Relaxed structures: Zn2As2O7

Biaxial strain was applied to Zn2As2O7 in the (010) plane. Positive strain is tensile. The atoms and the rest of the lattice relaxed, so that the only stress is the imposed one.

Zn2As2O7 (C2/m), -2.4% biaxial strain in the (010) plane, relaxed in PBE (VASP):
{"group": "C2/m", "cell": {"a": 6.614, "b": 8.864, "c": 4.758, "beta": 104.81}, "sites": [["As", "4i", 0.2331, 0, 0.8944], ["O", "2a", 0, 0, 0], ["O", "4i", 0.0895, 0.5, 0.7716], ["O", "8j", 0.2313, 0.1639, 0.7053], ["Zn", "4h", 0, 0.3089, 0.5]]}

Zn2As2O7 (C2/m), -1.2% biaxial strain in the (010) plane, relaxed in PBE (VASP):
{"group": "C2/m", "cell": {"a": 6.695, "b": 8.734, "c": 4.817, "beta": 104.81}, "sites": [["As", "4i", 0.2317, 0, 0.8984], ["O", "2a", 0, 0, 0], ["O", "4i", 0.0916, 0.5, 0.7724], ["O", "8j", 0.2313, 0.165, 0.7081], ["Zn", "4h", 0, 0.3084, 0.5]]}

Zn2As2O7 (C2/m), +1.2% biaxial strain in the (010) plane, relaxed in PBE (VASP):
{"group": "C2/m", "cell": {"a": 6.857, "b": 8.5, "c": 4.934, "beta": 104.81}, "sites": [["As", "4i", 0.2292, 0, 0.9057], ["O", "2a", 0, 0, 0], ["O", "4i", 0.0953, 0.5, 0.7742], ["O", "8j", 0.2308, 0.1672, 0.7135], ["Zn", "4h", 0, 0.3071, 0.5]]}

Zn2As2O7 (C2/m), +2.4% biaxial strain in the (010) plane, relaxed in PBE (VASP):
{"group": "C2/m", "cell": {"a": 6.939, "b": 8.396, "c": 4.992, "beta": 104.81}, "sites": [["As", "4i", 0.2281, 0, 0.9091], ["O", "2a", 0, 0, 0], ["O", "4i", 0.0968, 0.5, 0.7753], ["O", "8j", 0.2301, 0.1682, 0.7161], ["Zn", "4h", 0, 0.3063, 0.5]]}

Zn2As2O7 (C2/m), +2.4% biaxial strain in the (010) plane, other dimensions held, relaxed in PBE (VASP):
{"group": "C2/m", "cell": {"a": 6.939, "b": 8.612, "c": 4.992, "beta": 104.81}, "sites": [["As", "4i", 0.227, 0, 0.9054], ["O", "2a", 0, 0, 0], ["O", "4i", 0.098, 0.5, 0.7767], ["O", "8j", 0.2282, 0.1651, 0.7131], ["Zn", "4h", 0, 0.3081, 0.5]]}
